Relaxed structures: TlCoCl3

One point defect at a time was put into TlCoCl3: Co vacancy; Tl-on-Co antisite; O interstitial. The perfect cell has 30 atoms. Its lattice was held, and the atoms relaxed.

TlCoCl3 (P63/mmc), spin-polarized, relaxed in r2SCAN:
{"group": "P6_3/mmc", "cell": {"a": 6.918, "c": 5.917}, "sites": [["Cl", "6h", 0.1614, 0.3228, 0.25], ["Co", "2a", 0, 0, 0], ["Tl", "2d", "1/3", "2/3", 0.75]]}

A neutral Co vacancy in TlCoCl3 (P63/mmc), 30-atom cell, spin-polarized, relaxed in r2SCAN:
{"group": "R-3", "cell": {"a": 11.982, "c": 17.752}, "sites": [["Cl", "18f", 0, 0.1585, 0.9173], ["Cl", "18f", 0.0025, 0.8327, 0.4048], ["Cl", "18f", 0.0026, 0.8426, 0.7531], ["Co", "3a", 0, 0, 0], ["Co", "6c", 0, 0, 0.1684], ["Co", "6c", 0, 0, 0.3443], ["Tl", "18f", 0.0092, 0.3234, 0.414]]}

A neutral Co vacancy in TlCoCl3 (P63/mmc), 30-atom cell, spin-polarized, relaxed in PBEsol (doubtful):
{"group": "R-3", "cell": {"a": 11.735, "c": 17.075}, "sites": [["Cl", "18f", 0.0013, 0.8375, 0.0826], ["Cl", "18f", 0.0024, 0.8457, 0.7491], ["Cl", "18f", 0.0025, 0.8439, 0.4007], ["Co", "3a", 0, 0, 0], ["Co", "6c", 0, 0, 0.1615], ["Co", "6c", 0, 0, 0.3288], ["Tl", "18f", 0.004, 0.3201, 0.4073]]}

A neutral Tl-on-Co antisite in TlCoCl3 (P63/mmc), 30-atom cell, spin-polarized, relaxed in r2SCAN:
{"group": "R-3", "cell": {"a": 11.982, "c": 17.752}, "sites": [["Cl", "18f", 0.002, 0.8367, 0.081], ["Cl", "18f", 0.0023, 0.8377, 0.7561], ["Cl", "18f", 0.0033, 0.8354, 0.4072], ["Co", "3a", 0, 0, 0], ["Co", "6c", 0, 0, 0.1602], ["Co", "6c", 0, 0, 0.3201], ["Tl", "3b", 0, 0, 0.5], ["Tl", "18f", 0.006, 0.6504, 0.5823]]}

A neutral Tl-on-Co antisite in TlCoCl3 (P63/mmc), 30-atom cell, spin-polarized, relaxed in PBEsol:
{"group": "R-3", "cell": {"a": 11.735, "c": 17.075}, "sites": [["Cl", "18f", 0.0018, 0.8329, 0.4035], ["Cl", "18f", 0.0026, 0.8321, 0.7569], ["Cl", "18f", 0.003, 0.8384, 0.0822], ["Co", "3a", 0, 0, 0], ["Co", "6c", 0, 0, 0.1671], ["Co", "6c", 0, 0, 0.315], ["Tl", "3b", 0, 0, 0.5], ["Tl", "18f", 0.0066, 0.6539, 0.5825]]}

A neutral O interstitial in TlCoCl3 (P63/mmc), 30-atom cell, spin-polarized, relaxed in PBEsol:
31
Lattice="6.7752 0 5.6918 -3.3876 5.8675 5.6918 -3.3876 -5.8675 5.6918" pbc="T T T"
Co -0.049 -0.054 2.911
Cl 1.671 0.924 4.135
Cl -0.148 -2.002 4.203
Cl -1.703 0.974 4.292
Co -0.003 -0.048 5.515
Cl 1.914 -0.934 6.489
Cl -3.383 -4.03 7.119
Cl -1.505 -1.001 7.133
Cl 5.122 -0.936 7.119
Cl 0.185 1.697 7.138
Cl -1.814 4.799 7.095
Tl -3.447 1.924 7.165
Tl 3.567 2.042 7.184
Tl 0.016 -3.888 7.255
O 1.405 -1.336 8.045
Co 0.036 -0.195 8.745
Tl 0.06 3.7 9.558
Cl 1.697 -4.864 10.007
Tl 3.314 -2.01 9.975
Cl -5.096 0.891 10.014
Cl -1.656 0.952 9.951
Cl 3.303 3.904 9.964
Tl -3.458 -1.985 10.076
Cl 1.65 0.926 10.076
Cl -0.207 -2.024 10.227
Co 3.353 5.833 11.317
Co -0.04 -0.009 11.398
Cl 1.602 -0.962 12.884
Cl -1.715 -0.863 12.891
Cl 0.003 1.877 12.873
Co -0.028 0.007 14.363
